Relaxed structures: Pd2GeSi

Shear strain was applied to Pd2GeSi between [001] and [100]. The strain is the decrease of the right angle between them, in hundredths of a radian. Indices refer to the conventional cell of the ordered crystal (Pmc21). Only the atoms relaxed in the strained cells.

Pd2GeSi (Pmc21), +1.8% shear strain between [001] and [100], relaxed in PBEsol (Quantum ESPRESSO):
{"group": "Pc", "cell": {"a": 3.512, "b": 6.159, "c": 5.624, "beta": 91.03}, "sites": [["Ge", "2a", 0.9994, 0.3275, 0.3217], ["Pd", "2a", 0.5002, 0.4353, 0.0021], ["Pd", "2a", 0.9998, 0.0575, 0.9931], ["Si", "2a", 0.5006, 0.1716, 0.6831]]}

Pd2GeSi (Pmc21), +3.6% shear strain between [001] and [100], relaxed in PBEsol (Quantum ESPRESSO):
{"group": "Pc", "cell": {"a": 3.513, "b": 6.159, "c": 5.624, "beta": 92.06}, "sites": [["Ge", "2a", 0.9986, 0.3273, 0.3221], ["Pd", "2a", 0.5003, 0.4352, 0.0018], ["Pd", "2a", 0.9997, 0.0576, 0.9934], ["Si", "2a", 0.5014, 0.1718, 0.6828]]}

Pd2GeSi (Pmc21), +5.4% shear strain between [001] and [100], relaxed in PBEsol (Quantum ESPRESSO):
{"group": "Pc", "cell": {"a": 3.513, "b": 6.159, "c": 5.625, "beta": 93.09}, "sites": [["Ge", "2a", 0.9975, 0.3269, 0.3227], ["Pd", "2a", 0.5004, 0.435, 0.0012], ["Pd", "2a", 0.9996, 0.0578, 0.9939], ["Si", "2a", 0.5025, 0.1721, 0.6822]]}
